Relaxed structures: Ca3MgPd8

One point defect at a time was put into Ca3MgPd8: Ca vacancy (next to 4 Ca and 12 Pd); Ca vacancy (next to 3 Ca, 1 Mg and 12 Pd). The perfect cell has 36 atoms. Its lattice was held, and the atoms relaxed.

Ca3MgPd8 (P1), relaxed in r2SCAN:
36
Lattice="-8.0627 4.655 -0.0002 -8.0625 -4.6547 -0.0001 2.6876 1.5515 8.7903" pbc="T T T"
Pd -5.378 -3.104 0.482
Pd -8.066 1.551 0.482
Pd -2.691 1.551 0.482
Mg -2.685 -1.55 0.982
Mg -8.06 -1.55 0.982
Mg -5.373 3.105 0.982
Pd -6.725 -3.882 2.642
Pd -5.378 -1.55 2.641
Pd -10.754 -1.55 2.641
Pd -12.094 0.772 2.64
Pd -9.412 0.773 2.642
Pd -6.719 0.772 2.64
Pd -4.037 0.772 2.642
Pd -1.344 0.772 2.64
Pd -8.066 3.105 2.641
Ca -8.064 -1.553 4.223
Ca -2.689 -1.553 4.223
Ca -5.377 3.102 4.223
Pd -10.754 -0.001 4.868
Pd -5.379 -0.001 4.868
Pd -0.004 -0.001 4.868
Ca -5.375 -3.103 5.436
Ca -8.063 1.551 5.436
Ca -2.688 1.551 5.436
Pd -9.409 -0.769 7.095
Pd -6.706 -0.769 7.104
Pd -4.034 -0.769 7.095
Pd -1.331 -0.769 7.104
Pd -10.745 1.545 7.096
Pd -5.37 1.545 7.097
Pd 0.005 1.545 7.097
Pd -6.722 3.886 7.095
Pd -4.019 3.886 7.104
Ca -5.373 -3.102 8.784
Ca -8.061 1.553 8.784
Ca -2.686 1.553 8.784

Ca3MgPd8 (P1), relaxed in PBEsol:
36
Lattice="-8.0059 4.6222 -0.0002 -8.0057 -4.6219 -0.0001 2.6688 1.5405 8.7146" pbc="T T T"
Pd -5.341 -3.083 0.476
Pd -8.009 1.54 0.476
Pd -2.672 1.54 0.476
Mg -8.004 -1.54 0.983
Mg -2.667 -1.54 0.983
Mg -5.336 3.082 0.983
Pd -6.677 -3.854 2.62
Pd -10.678 -1.538 2.618
Pd -5.341 -1.538 2.619
Pd -12.009 0.767 2.618
Pd -9.346 0.768 2.62
Pd -6.672 0.767 2.618
Pd -4.009 0.768 2.62
Pd -1.335 0.767 2.619
Pd -8.009 3.084 2.618
Ca -8.007 -1.541 4.201
Ca -2.67 -1.541 4.201
Ca -5.339 3.081 4.201
Pd -10.678 -0.001 4.825
Pd -5.341 -0.002 4.825
Pd -0.004 -0.002 4.825
Ca -5.337 -3.082 5.384
Ca -8.006 1.54 5.384
Ca -2.669 1.54 5.384
Pd -9.342 -0.764 7.03
Pd -6.658 -0.764 7.041
Pd -4.005 -0.764 7.03
Pd -10.669 1.534 7.032
Pd -5.332 1.534 7.032
Pd 0.005 1.534 7.032
Pd -9.327 3.858 7.041
Pd -6.674 3.858 7.03
Pd -3.99 3.858 7.041
Ca -5.335 -3.081 8.699
Ca -8.004 1.541 8.699
Ca -2.667 1.541 8.699

A neutral Ca vacancy (next to 4 Ca and 12 Pd) in Ca3MgPd8 (P1), 36-atom cell, relaxed in r2SCAN:
35
Lattice="-8.0627 4.655 -0.0002 -8.0625 -4.6547 -0.0001 2.6876 1.5515 8.7903" pbc="T T T"
Pd -5.382 -3.107 0.434
Pd -2.673 1.539 0.477
Pd -8.067 1.571 0.477
Mg -8.081 -1.609 1.102
Mg -2.615 -1.51 1.102
Mg -5.434 3.117 1.102
Pd -14.819 0.753 2.53
Pd -10.715 -1.559 2.633
Pd -5.386 -1.528 2.563
Pd -9.39 0.75 2.634
Pd -1.358 0.743 2.621
Pd -12.078 0.757 2.563
Pd -6.706 0.813 2.633
Pd -4.044 0.8 2.634
Pd -8.101 3.108 2.621
Ca -7.69 -1.767 4.427
Ca -3.058 -1.765 4.417
Ca -5.375 3.533 4.427
Pd -10.668 -0.056 4.862
Pd -0.07 -0.04 4.851
Pd -5.383 0.099 4.862
Ca -2.685 1.549 5.354
Ca -8.064 1.555 5.354
Pd -9.385 -0.788 7.103
Pd -1.359 -0.785 7.073
Pd -6.707 -0.722 7.119
Pd -4.04 -0.722 7.091
Pd -10.708 1.517 7.091
Pd -0.034 1.518 7.112
Pd -5.375 1.577 7.103
Pd -6.764 3.867 7.112
Pd -3.979 3.862 7.119
Ca -5.366 -3.098 8.439
Ca -2.688 1.547 8.753
Ca -8.067 1.554 8.753

A neutral Ca vacancy (next to 4 Ca and 12 Pd) in Ca3MgPd8 (P1), 36-atom cell, relaxed in PBEsol:
35
Lattice="-8.0059 4.6222 -0.0002 -8.0057 -4.6219 -0.0001 2.6688 1.5405 8.7146" pbc="T T T"
Pd -5.34 -3.083 0.439
Pd -2.659 1.531 0.474
Pd -8.009 1.555 0.474
Mg -8.016 -1.587 1.071
Mg -2.615 -1.51 1.07
Mg -5.382 3.096 1.071
Pd -14.711 0.75 2.523
Pd -10.643 -1.547 2.616
Pd -5.346 -1.519 2.556
Pd -9.324 0.745 2.617
Pd -1.347 0.74 2.601
Pd -11.993 0.754 2.556
Pd -6.659 0.804 2.616
Pd -4.015 0.794 2.617
Pd -8.042 3.086 2.601
Ca -7.679 -1.731 4.372
Ca -2.994 -1.729 4.366
Ca -5.339 3.46 4.372
Pd -10.603 -0.048 4.822
Pd -0.063 -0.036 4.81
Pd -5.344 0.086 4.822
Ca -8.007 1.543 5.318
Ca -2.667 1.539 5.318
Pd -9.323 -0.78 7.04
Pd -1.346 -0.778 7.016
Pd -4.011 -0.723 7.032
Pd -10.638 1.51 7.032
Pd -0.029 1.511 7.046
Pd -5.337 1.56 7.041
Pd -6.712 3.841 7.046
Pd -6.661 -0.724 7.052
Pd -3.957 3.837 7.052
Ca -5.331 -3.078 8.389
Ca -8.008 1.542 8.676
Ca -2.668 1.538 8.676

A neutral Ca vacancy (next to 3 Ca, 1 Mg and 12 Pd) in Ca3MgPd8 (P1), 36-atom cell, relaxed in r2SCAN:
35
Lattice="-8.0625 4.655 0 -8.0624 -4.6549 -0.0001 2.6875 1.5517 8.7903" pbc="T T T"
Pd -13.358 1.5 0.426
Pd -8.067 1.646 0.426
Pd -2.737 1.523 0.469
Mg -2.684 -1.536 0.889
Mg -5.36 3.098 0.889
Mg -8.061 -1.55 2.602
Pd -5.328 -1.555 2.585
Pd -10.792 -1.549 2.627
Pd -14.757 0.732 2.605
Pd -1.363 0.738 2.627
Pd -12.088 0.767 2.6
Pd -9.432 0.819 2.605
Pd -6.698 0.819 2.585
Pd -4.039 0.772 2.602
Pd -8.068 3.113 2.6
Ca -2.697 -1.551 4.262
Ca -5.379 3.095 4.262
Pd -10.799 0.028 4.833
Pd -5.355 0.012 4.797
Pd -8.062 4.599 4.833
Ca -5.675 -2.943 5.291
Ca -8.074 1.211 5.291
Ca -2.402 1.717 5.309
Pd -3.998 -0.763 6.97
Pd -10.756 1.544 7.048
Pd -5.348 1.574 6.97
Pd -6.729 3.878 7.048
Pd -9.445 -0.775 7.133
Pd -6.716 -0.774 7.053
Pd -0.019 1.518 7.133
Pd -9.372 3.838 7.052
Pd -4.05 3.929 7.052
Ca -2.884 1.438 8.749
Ca -5.358 -2.885 8.761
Ca -7.865 1.458 8.761

A neutral Ca vacancy (next to 3 Ca, 1 Mg and 12 Pd) in Ca3MgPd8 (P1), 36-atom cell, relaxed in PBEsol:
35
Lattice="-8.0059 4.6222 -0.0002 -8.0057 -4.6219 -0.0001 2.6688 1.5405 8.7146" pbc="T T T"
Pd -13.276 1.498 0.423
Pd -8.009 1.62 0.423
Pd -2.713 1.515 0.458
Mg -2.666 -1.529 0.902
Mg -5.325 3.078 0.902
Pd -10.722 -1.537 2.601
Mg -8.004 -1.54 2.556
Pd -5.286 -1.542 2.568
Pd -14.651 0.722 2.582
Pd -1.355 0.728 2.601
Pd -12.003 0.764 2.577
Pd -9.368 0.817 2.583
Pd -6.647 0.816 2.568
Pd -4.008 0.767 2.581
Pd -8.009 3.089 2.577
Ca -2.676 -1.54 4.233
Ca -5.34 3.075 4.233
Pd -10.717 0.025 4.789
Pd -5.316 0.012 4.76
Pd -8.006 4.573 4.789
Ca -5.611 -2.933 5.248
Ca -8.015 1.23 5.248
Ca -2.408 1.691 5.264
Pd -3.975 -0.758 6.92
Pd -5.312 1.559 6.92
Pd -6.67 -0.769 6.987
Pd -10.681 1.533 6.986
Pd -9.309 3.815 6.988
Pd -6.682 3.85 6.986
Pd -4.019 3.897 6.989
Pd -9.375 -0.77 7.057
Pd -0.017 1.51 7.057
Ca -5.324 -2.882 8.678
Ca -2.845 1.439 8.67
Ca -7.827 1.453 8.678
